Relaxed structures: MgCd3Te4

In MgCd3Te4, every Te atom was replaced by S or Se. Each began in the structure of MgCd3Te4, and the atoms and the lattice relaxed within its symmetry.

MgCd3Te4 (Pmm2), relaxed in r2SCAN+SOC (our DFT code):
{"group": "Pmm2", "cell": {"a": 4.626, "b": 9.243, "c": 6.525}, "sites": [["Cd", "1b", 0, 0.5, 0.0014], ["Cd", "2h", 0.5, 0.2485, 0.4999], ["Mg", "1a", 0, 0, 0.9983], ["Te", "1c", 0.5, 0, 0.7568], ["Te", "1d", 0.5, 0.5, 0.749], ["Te", "2g", 0, 0.2467, 0.2474]]}

MgCd3Te4 (Pmm2), relaxed in LDA (CP2K):
{"group": "Pmm2", "cell": {"a": 4.565, "b": 9.113, "c": 6.432}, "sites": [["Cd", "1b", 0, 0.5, 0.002], ["Cd", "2h", 0.5, 0.2504, 0.5], ["Mg", "1a", 0, 0, 0.9963], ["Te", "1c", 0.5, 0, 0.7521], ["Te", "1d", 0.5, 0.5, 0.7512], ["Te", "2g", 0, 0.2481, 0.2492]]}

MgCd3S4 (Pmm2), relaxed in r2SCAN (our DFT code):
{"group": "Pmm2", "cell": {"a": 4.121, "b": 8.237, "c": 5.814}, "sites": [["Cd", "1b", 0, 0.5, 0.0022], ["Cd", "2h", 0.5, 0.2453, 0.4999], ["Mg", "1a", 0, 0, 0.9982], ["S", "1c", 0.5, 0, 0.7671], ["S", "1d", 0.5, 0.5, 0.7459], ["S", "2g", 0, 0.2422, 0.2434]]}

MgCd3S4 (Pmm2), relaxed in PBEsol (our DFT code):
{"group": "Pmm2", "cell": {"a": 4.095, "b": 8.175, "c": 5.767}, "sites": [["Cd", "1b", 0, 0.5, 0.0017], ["Cd", "2h", 0.5, 0.2461, 0.4998], ["Mg", "1a", 0, 0, 0.998], ["S", "1c", 0.5, 0, 0.764], ["S", "1d", 0.5, 0.5, 0.7469], ["S", "2g", 0, 0.2437, 0.2449]]}

MgCd3S4 (Pmm2), relaxed in r2SCAN+SOC (our DFT code):
{"group": "Pmm2", "cell": {"a": 4.12, "b": 8.235, "c": 5.812}, "sites": [["Cd", "1b", 0, 0.5, 0.0022], ["Cd", "2h", 0.5, 0.2453, 0.4999], ["Mg", "1a", 0, 0, 0.9981], ["S", "1c", 0.5, 0, 0.767], ["S", "1d", 0.5, 0.5, 0.746], ["S", "2g", 0, 0.2422, 0.2435]]}

MgCd3S4 (Pmm2), relaxed in LDA (CP2K):
{"group": "Pmm2", "cell": {"a": 4.084, "b": 8.152, "c": 5.742}, "sites": [["Cd", "1b", 0, 0.5, 0.0002], ["Cd", "2h", 0.5, 0.2458, 0.4997], ["Mg", "1a", 0, 0, 0.9996], ["S", "1c", 0.5, 0, 0.7636], ["S", "1d", 0.5, 0.5, 0.7463], ["S", "2g", 0, 0.2448, 0.2455]]}

MgCd3Se4 (Pmm2), relaxed in r2SCAN (our DFT code):
{"group": "Pmm2", "cell": {"a": 4.309, "b": 8.609, "c": 6.076}, "sites": [["Cd", "1b", 0, 0.5, 0.002], ["Cd", "2h", 0.5, 0.2462, 0.4999], ["Mg", "1a", 0, 0, 0.9979], ["Se", "1c", 0.5, 0, 0.7641], ["Se", "1d", 0.5, 0.5, 0.747], ["Se", "2g", 0, 0.2434, 0.2446]]}

MgCd3Se4 (Pmm2), relaxed in PBEsol (our DFT code):
{"group": "Pmm2", "cell": {"a": 4.283, "b": 8.55, "c": 6.031}, "sites": [["Cd", "1b", 0, 0.5, 0.0016], ["Cd", "2h", 0.5, 0.2471, 0.4998], ["Mg", "1a", 0, 0, 0.9978], ["Se", "1c", 0.5, 0, 0.7611], ["Se", "1d", 0.5, 0.5, 0.7479], ["Se", "2g", 0, 0.2449, 0.246]]}

MgCd3Se4 (Pmm2), relaxed in r2SCAN+SOC (our DFT code):
{"group": "Pmm2", "cell": {"a": 4.308, "b": 8.607, "c": 6.075}, "sites": [["Cd", "1b", 0, 0.5, 0.002], ["Cd", "2h", 0.5, 0.2462, 0.4999], ["Mg", "1a", 0, 0, 0.9979], ["Se", "1c", 0.5, 0, 0.764], ["Se", "1d", 0.5, 0.5, 0.747], ["Se", "2g", 0, 0.2435, 0.2447]]}

MgCd3Se4 (Pmm2), relaxed in LDA (CP2K):
{"group": "Pmm2", "cell": {"a": 4.261, "b": 8.501, "c": 5.993}, "sites": [["Cd", "1b", 0, 0.5, 0.001], ["Cd", "2h", 0.5, 0.2474, 0.4998], ["Mg", "1a", 0, 0, 0.9979], ["Se", "1c", 0.5, 0, 0.76], ["Se", "1d", 0.5, 0.5, 0.7482], ["Se", "2g", 0, 0.2457, 0.2467]]}
